Relaxed structures: RbSrLaTeO6

Biaxial strain was applied to RbSrLaTeO6 in the (111) plane. Positive strain is tensile. The atoms and the rest of the lattice relaxed, so that the only stress is the imposed one.

RbSrLaTeO6 (F-43m), -1.6% biaxial strain in the (111) plane, relaxed in PBE (VASP) (doubtful: the cells may differ in a second way, such as a distortion that only some of them made, so their differences needn't come from the stated change):
{"group": "R3m", "cell": {"a": 6.0, "c": 15.581}, "sites": [["La", "3a", 0, 0, 0.9979], ["O", "9b", 0.0277, 0.5138, 0.243], ["O", "9b", 0.1758, 0.3517, 0.0997], ["Rb", "3a", 0, 0, 0.7486], ["Sr", "3a", 0, 0, 0.2231], ["Te", "3a", 0, 0, 0.5021]]}

RbSrLaTeO6 (F-43m), -0.8% biaxial strain in the (111) plane, relaxed in PBE (VASP) (doubtful: the cells may differ in a second way, such as a distortion that only some of them made, so their differences needn't come from the stated change):
{"group": "R3m", "cell": {"a": 6.048, "c": 15.434}, "sites": [["La", "3a", 0, 0, 0.9977], ["O", "9b", 0.029, 0.5145, 0.2434], ["O", "9b", 0.1766, 0.3531, 0.099], ["Rb", "3a", 0, 0, 0.7485], ["Sr", "3a", 0, 0, 0.2247], ["Te", "3a", 0, 0, 0.502]]}

RbSrLaTeO6 (F-43m), +0.8% biaxial strain in the (111) plane, relaxed in PBE (VASP) (doubtful: the cells may differ in a second way, such as a distortion that only some of them made, so their differences needn't come from the stated change):
{"group": "R3m", "cell": {"a": 6.146, "c": 14.775}, "sites": [["La", "3a", 0, 0, 0.0005], ["O", "9b", 0.0317, 0.5158, 0.2414], ["O", "9b", 0.1859, 0.3718, 0.0859], ["Rb", "3a", 0, 0, 0.7507], ["Sr", "3a", 0, 0, 0.2673], ["Te", "3a", 0, 0, 0.4995]]}

RbSrLaTeO6 (F-43m), +1.6% biaxial strain in the (111) plane, relaxed in PBE (VASP) (doubtful: the cells may differ in a second way, such as a distortion that only some of them made, so their differences needn't come from the stated change):
{"group": "R3m", "cell": {"a": 6.195, "c": 14.683}, "sites": [["La", "3a", 0, 0, 0.9996], ["O", "9b", 0.04, 0.52, 0.2481], ["O", "9b", 0.183, 0.3661, 0.0917], ["Rb", "3a", 0, 0, 0.2495], ["Sr", "3a", 0, 0, 0.7313], ["Te", "3a", 0, 0, 0.5003]]}

RbSrLaTeO6 (F-43m), +1.6% biaxial strain in the (111) plane, other dimensions held, relaxed in PBE (VASP) (doubtful: the cells may differ in a second way, such as a distortion that only some of them made, so their differences needn't come from the stated change):
{"group": "R3m", "cell": {"a": 6.195, "c": 14.935}, "sites": [["La", "3a", 0, 0, 0.9994], ["O", "9b", 0.0401, 0.52, 0.248], ["O", "9b", 0.1829, 0.3657, 0.0925], ["Rb", "3a", 0, 0, 0.2491], ["Sr", "3a", 0, 0, 0.7295], ["Te", "3a", 0, 0, 0.5006]]}
